Relaxed structures: HfCoNiGa

In HfCoNiGa, a fraction x of the Hf atoms was replaced by Zr. Every composition used one cell of 12 atoms with 3 of these sites, and the atoms and the lattice relaxed.

HfCoNiGa (Imm2), relaxed in PBEsol:
{"group": "Imm2", "cell": {"a": 4.227, "b": 4.228, "c": 5.969}, "sites": [["Co", "2b", 0, 0.5, 0.25], ["Ga", "2a", 0, 0, 0.5], ["Hf", "2a", 0, 0, 0], ["Ni", "2b", 0, 0.5, 0.75]]}

Hf2ZrCo3Ni3Ga3 (Imm2), spin-polarized, relaxed in r2SCAN (doubtful):
{"group": "Imm2", "cell": {"a": 4.284, "b": 12.851, "c": 6.055}, "sites": [["Co", "2b", 0, 0.5, 0.2476], ["Co", "4d", 0, 0.1675, 0.2512], ["Ga", "2a", 0, 0, 0.5001], ["Ga", "4d", 0, 0.3331, 0.4999], ["Hf", "4d", 0, 0.3333, 0], ["Ni", "2b", 0, 0.5, 0.7526], ["Ni", "4d", 0, 0.1675, 0.7487], ["Zr", "2a", 0, 0, 0.0001]]}

HfZr2Co3Ni3Ga3 (Imm2), spin-polarized, relaxed in r2SCAN (doubtful):
{"group": "Imm2", "cell": {"a": 4.293, "b": 12.884, "c": 6.068}, "sites": [["Co", "2a", 0, 0, 0.2524], ["Co", "4d", 0, 0.3342, 0.2487], ["Ga", "2b", 0, 0.5, 0.4998], ["Ga", "4d", 0, 0.1664, 0.5001], ["Hf", "2b", 0, 0.5, 0.9999], ["Ni", "2a", 0, 0, 0.7476], ["Ni", "4d", 0, 0.3343, 0.7514], ["Zr", "4d", 0, 0.1667, 0]]}

ZrCoNiGa (Imm2), spin-polarized, relaxed in PBEsol:
{"group": "Imm2", "cell": {"a": 4.247, "b": 4.247, "c": 6.005}, "sites": [["Co", "2b", 0, 0.5, 0.2499], ["Ga", "2a", 0, 0, 0.5], ["Ni", "2b", 0, 0.5, 0.7501], ["Zr", "2a", 0, 0, 0]]}

ZrCoNiGa (started in Imm2), spin-polarized, relaxed in r2SCAN (doubtful):
{"group": "I-4m2", "cell": {"a": 4.303, "c": 6.082}, "sites": [["Co", "2d", 0, 0.5, 0.75], ["Ga", "2a", 0, 0, 0], ["Ni", "2c", 0, 0.5, 0.25], ["Zr", "2b", 0, 0, 0.5]]}
